Relaxed structures: Fe4Co

Films of Fe4Co with (110) faces were cut to different thicknesses. Each has the bulk's composition, and bare surfaces. Indices refer to the conventional cell of the ordered crystal (I4/m). On the cubic axes of the simpler crystal in which Fe and Co aren't told apart, (110) is of the type {310}. The in-plane lattice was held at the bulk's, and all atoms relaxed.

Fe4Co (I4/m), spin-polarized, relaxed in PBEsol (VASP):
{"group": "I4/m", "cell": {"a": 6.27, "c": 2.797}, "sites": [["Co", "2a", 0, 0, 0], ["Fe", "8h", 0.0998, 0.2991, 0.5]]}

The (110) surface of Fe4Co (I4/m), 4.4 Å film, spin-polarized, relaxed in PBEsol (VASP):
5
Lattice="4.6488 0 0 -0.8415 2.6675 0 0 0 16.5368" pbc="T T F"
Fe 0.8 0.253 6.561
Fe 2.096 2.128 7.358
Co -0.421 1.334 8.268
Fe 1.712 0.54 9.179
Fe 3.007 2.415 9.976

The (110) surface of Fe4Co (I4/m), 8.9 Å film, spin-polarized, relaxed in PBEsol (VASP):
10
Lattice="4.6488 0 0 -0.8415 2.6675 0 0 0 20.9702" pbc="T T F"
Fe 0.761 0.24 6.568
Fe 2.11 2.132 7.339
Co 4.21 1.328 8.271
Fe 1.694 0.534 9.135
Fe 2.963 2.401 10.054
Fe 0.424 1.6 10.916
Fe 2.534 0.799 11.835
Co 0.018 0.006 12.699
Fe 1.277 1.869 13.632
Fe 3.467 1.094 14.402

The (110) surface of Fe4Co (I4/m), 13.3 Å film, spin-polarized, relaxed in PBEsol (VASP):
15
Lattice="4.6488 0 0 -0.8415 2.6675 0 0 0 25.4035" pbc="T T F"
Fe 0.766 0.242 6.562
Fe 2.111 2.133 7.333
Co 4.214 1.329 8.266
Fe 1.695 0.535 9.137
Fe 2.965 2.402 10.042
Fe 0.422 1.6 10.926
Fe 2.544 0.802 11.82
Co 0 0 12.702
Fe 1.263 1.865 13.583
Fe 3.385 1.068 14.477
Fe 0.843 0.266 15.362
Fe 2.112 2.133 16.267
Co -0.407 1.338 17.137
Fe 1.696 0.535 18.07
Fe 3.042 2.426 18.841
